Relaxed structures: HgS

A uniaxial stress strained HgS along [11-20]. Positive strain is tensile. The atoms and the rest of the lattice relaxed, so that the only stress is the imposed one.

HgS (P63mc), -1.2% uniaxial strain along [11-20], relaxed in PBE (VASP):
{"group": "Cmc2_1", "cell": {"a": 4.195, "b": 7.399, "c": 6.948}, "sites": [["Hg", "4a", 0, 0.3335, 0.5], ["S", "4a", 0, 0.336, 0.125]]}

HgS (P63mc), -2.4% uniaxial strain along [11-20], relaxed in PBE (VASP):
{"group": "Cmc2_1", "cell": {"a": 4.144, "b": 7.442, "c": 6.965}, "sites": [["Hg", "4a", 0, 0.3339, 0.4992], ["S", "4a", 0, 0.3385, 0.1258]]}

HgS (P63mc), -3.6% uniaxial strain along [11-20], relaxed in PBE (VASP):
{"group": "Cmc2_1", "cell": {"a": 4.093, "b": 7.483, "c": 6.982}, "sites": [["Hg", "4a", 0, 0.3345, 0.4984], ["S", "4a", 0, 0.3408, 0.1266]]}

HgS (P63mc), -3.6% uniaxial strain along [11-20], other dimensions held, relaxed in PBE (VASP):
{"group": "Cmc2_1", "cell": {"a": 4.093, "b": 7.354, "c": 6.931}, "sites": [["Hg", "4a", 0, 0.3346, 0.498], ["S", "4a", 0, 0.3383, 0.127]]}
